Relaxed structures: YRhGe

Films of YRhGe with (110) faces were cut to different thicknesses. Each has the bulk's composition, and bare surfaces. The in-plane lattice was held at the bulk's, and all atoms relaxed.

YRhGe (Pnma), relaxed in r2SCAN:
{"group": "Pnma", "cell": {"a": 6.925, "b": 4.293, "c": 7.554}, "sites": [["Ge", "4c", 0.2101, 0.75, 0.6048], ["Rh", "4c", 0.154, 0.25, 0.433], ["Y", "4c", 0.0025, 0.25, 0.8041]]}

YRhGe (Pnma), relaxed in PBEsol:
{"group": "Pnma", "cell": {"a": 6.862, "b": 4.269, "c": 7.471}, "sites": [["Ge", "4c", 0.2104, 0.75, 0.6062], ["Rh", "4c", 0.1549, 0.25, 0.4329], ["Y", "4c", 0.0014, 0.25, 0.806]]}

The (110) surface of YRhGe (Pnma), 3.6 Å film, relaxed in r2SCAN:
12
Lattice="8.1474 0 0 0 7.5539 0 0 0 16.3375" pbc="T T F"
Y 4.54 3.529 6.632
Ge 1.485 3.377 6.833
Y 0.378 5.941 7.33
Rh 7.266 3.083 7.735
Rh 5.708 6.107 7.98
Ge 3.454 6.842 8.141
Ge 6.966 0.712 8.197
Rh 4.713 1.447 8.358
Rh 3.155 4.471 8.602
Y 1.895 1.613 9.008
Ge 0.789 4.177 9.504
Y 5.881 4.025 9.705

The (110) surface of YRhGe (Pnma), 3.6 Å film, relaxed in PBEsol:
12
Lattice="8.0808 0 0 0 7.4712 0 0 0 16.3375" pbc="T T F"
Y 4.591 3.666 6.602
Ge 1.506 3.324 6.852
Y 0.417 5.914 7.307
Rh 7.204 3.115 7.719
Rh 5.681 5.978 8.055
Ge 3.433 6.753 8.125
Ge 6.902 0.718 8.212
Rh 4.655 1.494 8.283
Rh 3.132 4.357 8.618
Y 1.838 1.557 9.03
Ge 0.749 4.148 9.485
Y 5.744 3.805 9.735

The (110) surface of YRhGe (Pnma), 5.4 Å film, relaxed in r2SCAN:
18
Lattice="8.1474 0 0 0 7.5539 0 0 0 18.1498" pbc="T T F"
Ge 1.318 3.415 6.922
Rh 5.723 7.07 6.859
Y 0.555 6.202 7.191
Y 4.565 2.118 7.392
Ge 3.422 6.775 7.839
Rh 7.402 2.973 8.109
Rh 3.055 4.326 8.393
Ge 6.842 0.659 8.575
Y 5.802 5.233 8.86
Y 1.682 1.456 9.29
Ge 0.642 4.436 9.574
Rh 4.428 0.549 9.757
Rh 0.081 6.75 10.041
Ge 4.062 2.998 10.311
Y 2.919 5.895 10.758
Y 6.929 2.425 10.959
Ge 6.165 7.192 11.228
Rh 1.76 3.293 11.29

The (110) surface of YRhGe (Pnma), 5.4 Å film, relaxed in PBEsol:
18
Lattice="8.0808 0 0 0 7.4712 0 0 0 18.1498" pbc="T T F"
Ge 1.307 3.376 6.9
Rh 5.676 6.969 6.889
Y 0.513 6.143 7.195
Y 4.531 2.104 7.389
Ge 3.378 6.693 7.842
Rh 7.327 2.957 8.101
Rh 3.027 4.27 8.4
Ge 6.773 0.659 8.603
Y 5.757 5.175 8.898
Y 1.665 1.44 9.252
Ge 0.65 4.395 9.546
Rh 4.395 0.535 9.75
Rh 0.096 6.693 10.049
Ge 4.045 2.958 10.308
Y 2.892 5.84 10.761
Y 6.909 2.407 10.955
Ge 6.115 7.112 11.249
Rh 1.746 3.233 11.26

The (110) surface of YRhGe (Pnma), 7.2 Å film, relaxed in r2SCAN:
24
Lattice="8.1474 0 0 0 7.5539 0 0 0 19.9621" pbc="T T F"
Rh 5.67 7.244 6.834
Ge 1.37 3.449 6.869
Y 4.616 2.231 7.349
Y 0.627 6.223 7.335
Ge 3.484 6.881 7.834
Rh 7.433 3.086 7.994
Rh 3.01 4.431 8.362
Ge 6.935 0.759 8.49
Y 5.831 5.326 8.899
Y 1.706 1.556 9.261
Ge 0.527 4.403 9.711
Rh 4.509 0.675 9.838
Rh 0.037 6.879 10.124
Ge 4.019 3.151 10.251
Y 2.84 5.998 10.701
Y 6.863 2.228 11.063
Ge 5.759 6.795 11.472
Rh 1.537 3.122 11.601
Rh 5.261 4.468 11.968
Ge 1.063 0.673 12.128
Y 3.92 1.331 12.627
Y 8.078 5.323 12.613
Rh 7.024 0.31 13.128
Ge 3.177 4.104 13.093

The (110) surface of YRhGe (Pnma), 7.2 Å film, relaxed in PBEsol (doubtful: this method may have relaxed the cell to another structure than the given one):
24
Lattice="8.0808 0 0 0 7.4712 0 0 0 19.9621" pbc="T T F"
Ge 1.613 3.163 6.637
Rh 5.54 7.055 7.006
Y 4.683 2.2 7.281
Y 0.508 5.993 7.301
Ge 3.288 6.649 7.889
Rh 7.697 3.16 7.978
Ge 7.004 0.796 8.411
Rh 2.633 4.248 8.587
Y 5.678 5.217 8.996
Y 1.751 1.42 9.124
Rh 4.647 0.532 9.62
Ge 0.418 4.536 9.845
Ge 4.091 2.935 10.118
Rh 7.943 6.94 10.342
Y 2.758 6.052 10.838
Y 6.913 2.254 10.966
Rh 1.876 3.223 11.375
Ge 5.586 6.675 11.551
Rh 4.894 4.311 11.984
Ge 1.221 0.822 12.074
Y 4.002 1.478 12.661
Y 7.907 5.271 12.681
Rh 7.05 0.416 12.956
Ge 2.897 4.308 13.325

The (110) surface of YRhGe (Pnma), 9.1 Å film, relaxed in r2SCAN:
30
Lattice="8.1474 0 0 0 7.5539 0 0 0 21.7744" pbc="T T F"
Ge 1.634 3.214 6.604
Rh 5.54 7.141 6.967
Y 4.757 2.245 7.276
Y 0.581 6.038 7.282
Rh 7.765 3.185 7.933
Ge 3.34 6.719 7.955
Ge 7.091 0.771 8.32
Rh 2.701 4.292 8.548
Y 5.762 5.273 9.014
Y 1.784 1.447 9.107
Rh 4.788 0.548 9.608
Ge 0.473 4.536 9.812
Ge 4.106 2.98 10.165
Rh 7.892 6.997 10.31
Y 6.941 2.27 10.884
Y 2.816 6.047 10.891
Rh 1.865 3.22 11.464
Ge 5.651 6.757 11.61
Ge 1.136 0.76 11.963
Rh 4.969 4.325 12.167
Y 7.973 5.224 12.668
Y 3.995 1.496 12.761
Rh 7.056 0.515 13.227
Ge 2.666 4.548 13.455
Ge 6.416 2.943 13.82
Rh 1.992 6.962 13.842
Y 1.029 2.261 14.492
Y 5 6.022 14.498
Rh 4.217 3.364 14.807
Ge 8.123 6.991 15.17

The (110) surface of YRhGe (Pnma), 9.1 Å film, relaxed in PBEsol:
30
Lattice="8.0808 0 0 0 7.4712 0 0 0 21.7744" pbc="T T F"
Ge 1.645 3.141 6.619
Rh 5.519 7.03 6.995
Y 4.681 2.207 7.292
Y 0.545 5.978 7.305
Rh 7.711 3.173 7.947
Ge 3.31 6.646 7.957
Ge 7.03 0.791 8.339
Rh 2.653 4.249 8.568
Y 5.707 5.191 9.025
Y 1.756 1.424 9.114
Rh 4.763 0.534 9.615
Ge 0.461 4.513 9.831
Ge 4.069 2.937 10.163
Rh 7.815 6.938 10.319
Y 6.878 2.272 10.892
Y 2.8 6.007 10.882
Rh 1.862 3.203 11.455
Ge 5.608 6.673 11.611
Ge 1.135 0.778 11.943
Rh 4.914 4.27 12.16
Y 3.97 1.455 12.75
Y 7.922 5.159 12.66
Rh 7.024 0.514 13.207
Ge 2.647 4.526 13.436
Ge 6.367 2.911 13.818
Rh 1.966 6.908 13.827
Y 1.051 2.243 14.47
Y 4.996 5.942 14.482
Rh 4.158 3.295 14.779
Ge 8.032 6.877 15.156
